Relaxed structures: MoN

A uniaxial stress strained MoN along [0001]. Positive strain is tensile. The atoms and the rest of the lattice relaxed, so that the only stress is the imposed one.

MoN (P63/mmc), +0.8% uniaxial strain along [0001], relaxed in r2SCAN (VASP):
{"group": "P6_3/mmc", "cell": {"a": 2.845, "c": 11.492}, "sites": [["Mo", "2a", 0, 0, 0], ["Mo", "2b", 0, 0, 0.25], ["N", "4f", "1/3", "2/3", 0.1302]]}

MoN (P63/mmc), +1.6% uniaxial strain along [0001], relaxed in r2SCAN (VASP):
{"group": "P6_3/mmc", "cell": {"a": 2.839, "c": 11.583}, "sites": [["Mo", "2a", 0, 0, 0], ["Mo", "2b", 0, 0, 0.25], ["N", "4f", "1/3", "2/3", 0.1305]]}

MoN (P63/mmc), +2.4% uniaxial strain along [0001], relaxed in r2SCAN (VASP):
{"group": "P6_3/mmc", "cell": {"a": 2.834, "c": 11.674}, "sites": [["Mo", "2a", 0, 0, 0], ["Mo", "2b", 0, 0, 0.25], ["N", "4f", "1/3", "2/3", 0.1308]]}

MoN (P63/mmc), +2.4% uniaxial strain along [0001], relaxed in PBEsol (VASP):
{"group": "P6_3/mmc", "cell": {"a": 2.817, "c": 11.572}, "sites": [["Mo", "2a", 0, 0, 0], ["Mo", "2b", 0, 0, 0.25], ["N", "4f", "1/3", "2/3", 0.1295]]}

MoN (P63/mmc), +2.4% uniaxial strain along [0001], other dimensions held, relaxed in r2SCAN (VASP):
{"group": "P6_3/mmc", "cell": {"a": 2.851, "c": 11.674}, "sites": [["Mo", "2a", 0, 0, 0], ["Mo", "2b", 0, 0, 0.25], ["N", "4f", "1/3", "2/3", 0.1309]]}

MoN (P63/mmc), +2.4% uniaxial strain along [0001], other dimensions held, relaxed in PBEsol (VASP):
{"group": "P6_3/mmc", "cell": {"a": 2.834, "c": 11.572}, "sites": [["Mo", "2a", 0, 0, 0], ["Mo", "2b", 0, 0, 0.25], ["N", "4f", "1/3", "2/3", 0.1296]]}
